MnNiAl4 (I4/mmm)

MnNiAl4 was modelled from MnCuAl4 (I422; itself made from Al2Cu by substitution) by replacing Cu by Ni.

Method
Quantum ESPRESSO relaxed the cell in PBE, with GBRV 1.5 ultrasoft PBE pseudopotentials, cutoffs of 50 Ry for the orbitals and 400 Ry for the density, and Gaussian smearing of 0.1 eV. A copy was also relaxed with the machine-learned potential SevenNet-0.

Computing times, on virtual CPUs of a shared server
Method | k-points | One run
PBE (Quantum ESPRESSO) | 10×10×10 | 2.6 min on 4 CPUs
SevenNet-0 | n/a | under 1 s on 1 CPU
One run is the wall time to compute the 6-atom cell from scratch, at fixed geometry with those k-points, plus any analysis of its bands, orbitals and charges, which differs between methods.

The density of states is a broadened average over interpolated bands, and can be 20% or more from the value at the Fermi level itself. The properties listed below are for a state with no moment on Mn or Ni. The formation energy's elemental references include antiferromagnetic fcc Mn.

Structure
The crystal is tetragonal (I4/mmm). Its primitive cell in JSON:
{"lattice_angstrom": [[-2.938, 2.938, 2.6832], [2.938, -2.938, 2.6832], [2.938, 2.938, -2.6832]], "species": ["Al", "Al", "Al", "Al", "Mn", "Ni"], "fractional": [[0.5, 0.5, 0.5], [0.5, 0.0, 0.0], [0.0, 0.5, 0.0], [0.0, 0.0, 0.5], [0.5, 0.5, 0.0], [0.0, 0.0, 0.0]]}

Properties
Property | PBE | SevenNet-0
Formation energy (eV/atom) | −0.359 | −0.385
Volume per atom (Å³) | 15.44 | 15.39
Bulk modulus (GPa) | n/a | 126
Density of states at E_F (states/eV per atom) | 0.35 | n/a

It has no band gap in PBE.

Stability
At 0 K, SevenNet-0 finds it unstable, with imaginary vibration at the zone centre (down to 65i cm⁻¹).